Relaxed structures: HfPbO4

In HfPbO4 at 5 GPa, every Pb atom was replaced by Si, Ti or Ge. Each began in the structure of HfPbO4, and the atoms and the lattice relaxed at 5 GPa within its symmetry.

HfSiO4 (P-4m2), at 5 GPa, relaxed in PBEsol (VASP):
{"group": "P-4m2", "cell": {"a": 3.298, "c": 5.284}, "sites": [["Hf", "1a", 0, 0, 0], ["O", "2g", 0, 0.5, 0.1908], ["O", "2g", 0, 0.5, 0.6445], ["Si", "1c", 0.5, 0.5, 0.5]]}

HfTiO4 (P-4m2), at 5 GPa, relaxed in PBEsol (VASP):
{"group": "P-4m2", "cell": {"a": 3.446, "c": 5.046}, "sites": [["Hf", "1a", 0, 0, 0], ["O", "2g", 0, 0.5, 0.2005], ["O", "2g", 0, 0.5, 0.6808], ["Ti", "1c", 0.5, 0.5, 0.5]]}
